Relaxed structures: CrAl4

In CrAl4, the spins of the Cr atoms were started parallel, alternating in sign from one plane of Cr to the next, or absent. Indices refer to the conventional cell of the ordered crystal (I4/m). On the tetragonal axes of the simpler crystal in which Al and Cr aren't told apart, (001) is of the type {001}, (110) is of the type {310} and (101) is of the type {215}. The atoms, the lattice and the sizes of the moments relaxed in each state.

CrAl4 (I4/m), spins ferromagnetic, relaxed in r2SCAN (VASP) (doubtful):
{"group": "I4/m", "cell": {"a": 6.249, "c": 3.82}, "sites": [["Al", "8h", 0.1037, 0.7043, 0.5], ["Cr", "2a", 0, 0, 0]]}

CrAl4 (I4/m), spins alternating (001) planes, relaxed in PBEsol (our DFT code):
{"group": "I4/m", "cell": {"a": 6.417, "c": 3.469}, "sites": [["Al", "8h", 0.1023, 0.2907, 0.5], ["Cr", "2a", 0, 0, 0]]}

CrAl4 (I4/m), spins alternating (001) planes, relaxed in r2SCAN (VASP):
{"group": "I4/m", "cell": {"a": 6.291, "c": 3.788}, "sites": [["Al", "8h", 0.1046, 0.2964, 0.5], ["Cr", "2a", 0, 0, 0]]}

CrAl4 (started in I4/m), spins alternating (110) planes, relaxed in PBEsol (our DFT code):
{"group": "C2/m", "cell": {"a": 9.101, "b": 3.434, "c": 6.428, "beta": 134.81}, "sites": [["Al", "4i", 0.1015, 0.5, 0.3912], ["Al", "4i", 0.2108, 0, 0.8125], ["Cr", "2a", 0, 0, 0]]}

CrAl4 (I4/m), no spin, relaxed in PBEsol (our DFT code):
{"group": "I4/m", "cell": {"a": 6.454, "c": 3.417}, "sites": [["Al", "8h", 0.1013, 0.7111, 0.5], ["Cr", "2a", 0, 0, 0]]}

CrAl4 (I4/m), no spin, relaxed in r2SCAN (VASP):
{"group": "I4/m", "cell": {"a": 6.468, "c": 3.382}, "sites": [["Al", "8h", 0.1001, 0.7117, 0.5], ["Cr", "2a", 0, 0, 0]]}
